Computed properties of Ta4Al23 (P63/mmc)

This crystal was modelled from V4Al23 (P63/mmc) by replacing V by Ta.

How was it computed?
r2SCAN: meta-GGA DFT (our DFT code), gave the structure
PBEsol: plane-wave DFT (our DFT code), relaxed for itself
SevenNet-0: machine-learned potential, relaxed for itself

Computing times, on virtual CPUs of a shared AMD EPYC server
Method | k-points | One run
r2SCAN (our DFT code) | 5×5×2 | 3.1 min on 6 CPUs
PBEsol (our DFT code) | 5×5×2 | 1.8 min on 2 CPUs
MVS (VASP) | 5×5×2 | not given
r2SCAN+rVV10 (our DFT code) | 5×5×2 | 48 s on 4 CPUs
HSE12s (our DFT code) | 2×2×1 | 45 s on 4 CPUs
HSE06 (VASP) | 6×6×2 | not given
SevenNet-0 | n/a | 1.7 s on 1 CPU
One run is the wall time to compute the 54-atom cell from scratch, at fixed geometry with those k-points, plus any analysis of its bands, orbitals and charges, which differs between methods. HSE06 (VASP) takes its exact exchange from every second k-point along each axis. Semilocal runs correct the energies, forces and stresses of HSE12s (our DFT code) for a coarse k-mesh, and a single run's time leaves them out.

Where are the atoms?
{"space_group": "P63/mmc (No. 194)", "abc_angstrom": [7.861, 7.861, 17.279], "angles": [90, 90, 120], "sites": [["Al", "4f", 0.6667, 0.3333, 0.1111], ["Al", "6h", 0.1272, 0.2543, 0.25], ["Al", "12k", 0.2114, 0.4228, 0.0304], ["Al", "12k", 0.2524, 0.1262, 0.1156], ["Al", "12k", 0.0889, 0.5445, 0.165], ["Ta", "2a", 0, 0, 0], ["Ta", "6h", 0.4341, 0.217, 0.25]]}

What does the calculation predict?
Formation energy (eV/atom): r2SCAN gives −0.129, PBEsol gives −0.123, SevenNet-0 gives −0.169
Volume per atom (Å³): r2SCAN gives 17.12, PBEsol gives 17.08, SevenNet-0 gives 17.27
Bulk modulus (GPa): PBEsol gives 104, SevenNet-0 gives 95
Shear modulus (GPa): PBEsol gives 59, SevenNet-0 gives 27
Debye temperature from elasticity (K): PBEsol gives 450, SevenNet-0 gives 308
Highest TO phonon at Γ (cm⁻¹): r2SCAN gives 436, PBEsol gives 430, SevenNet-0 gives 394

It has no band gap in r2SCAN. It has none in HSE12s or HSE06 either.

What is known of its stability?
At 0 K, r2SCAN finds no imaginary vibration at the zone centre.